Relaxed structures: FeCo4

Films of FeCo4 with (001) faces were cut to different thicknesses. Each has the bulk's composition, and bare surfaces. Indices refer to the conventional cell of the ordered crystal (Immm). On the cubic axes of the simpler crystal in which Fe and Co aren't told apart, (001) is of the type {110}. The in-plane lattice was held at the bulk's, and all atoms relaxed.

The (001) surface of FeCo4 (Immm), 6.3 Å film, spin-polarized, relaxed in PBE (GPAW):
5
Lattice="3.5137 0 0 0 2.5156 0 0 0 18.0518" pbc="T T F"
Co 1.757 1.258 6.626
Co 0 0 7.694
Fe 1.757 1.258 9.026
Co 0 0 10.358
Co 1.757 1.258 11.426

The (001) surface of FeCo4 (Immm), 12.6 Å film, spin-polarized, relaxed in PBE (GPAW):
10
Lattice="3.5137 0 0 0 2.5156 0 0 0 24.3487" pbc="T T F"
Co 1.757 1.258 6.629
Co 0 0 7.677
Fe 1.757 1.258 9.022
Co 0 0 10.313
Co 1.757 1.258 11.548
Co 0 0 12.801
Co 1.757 1.258 14.036
Fe 0 0 15.327
Co 1.757 1.258 16.672
Co 0 0 17.72

The (001) surface of FeCo4 (Immm), 18.9 Å film, spin-polarized, relaxed in PBE (GPAW):
15
Lattice="3.5137 0 0 0 2.5156 0 0 0 30.6457" pbc="T T F"
Co 1.757 1.258 6.625
Co 0 0 7.672
Fe 1.757 1.258 9.015
Co 0 0 10.304
Co 1.757 1.258 11.543
Co 0 0 12.792
Co 1.757 1.258 14.021
Fe 0 0 15.323
Co 1.757 1.258 16.624
Co 0 0 17.854
Co 1.757 1.258 19.102
Co 0 0 20.342
Fe 1.757 1.258 21.631
Co 0 0 22.973
Co 1.757 1.258 24.02
